Trigonal RbLiIrCl6 from first principles

This crystal was modelled from CsLiIrCl6 (P312) by replacing Cs by Rb, then rearranging the Li and Ir atoms into a pattern of space group P-31c.

How was it computed?
r2SCAN: meta-GGA DFT (VASP), gave the structure
PBEsol: plane-wave DFT (VASP), relaxed for itself

Computing times, on virtual CPUs of a shared AMD EPYC server
Method | k-points | One run
r2SCAN (VASP) | 6×6×3 | not given
r2SCAN (GPAW) | 6×6×3 | 37 min on 8 CPUs
PBEsol (VASP) | 6×6×3 | not given
HSE06 (VASP) | 4×4×1 | not given
One run is the wall time to compute the 18-atom cell from scratch, at fixed geometry with those k-points, plus any analysis of its bands, orbitals and charges, which differs between methods.

r2SCAN often misses the gap of magnetic compounds like this one. Bulk RbLiIrCl6 (P-31c order) was computed with parallel spins. At its relaxed geometry under PBEsol, one antiparallel start ends within 15 meV per magnetic atom, so the true order is left open.

Where are the atoms?
The crystal is trigonal (P-31c). Its primitive cell in POSCAR format:
RbLiIrCl6
1.0
6.3145 0 0
-3.1573 5.4686 0
0 0 14.7596
Li Ir Cl Rb
2 2 12 2
Direct
0.3333 0.6667 0.25
0.6667 0.3333 0.75
0.3333 0.6667 0.75
0.6667 0.3333 0.25
0.3742 0.0232 0.3412
0.351 0.9768 0.8412
0.9768 0.351 0.3412
0.0232 0.3742 0.8412
0.649 0.6258 0.3412
0.6258 0.649 0.8412
0.9768 0.6258 0.1588
0.0232 0.649 0.6588
0.649 0.0232 0.1588
0.6258 0.9768 0.6588
0.3742 0.351 0.1588
0.351 0.3742 0.6588
0 0 0
0 0 0.5

What does the calculation predict?
Formation energy (eV/atom): r2SCAN gives −1.302, PBEsol gives −1.146
Spin moment per atom (μB): r2SCAN gives 0.11, PBEsol gives 0.11
Volume per atom (Å³): r2SCAN gives 28.32, PBEsol gives 27.73

It has no band gap in r2SCAN, and the states at the Fermi level are mainly Ir d and Cl p.

What is known of its stability?
At 0 K, the machine-learned potential PET-OMat-S finds no imaginary vibration in a supercell of 72 atoms.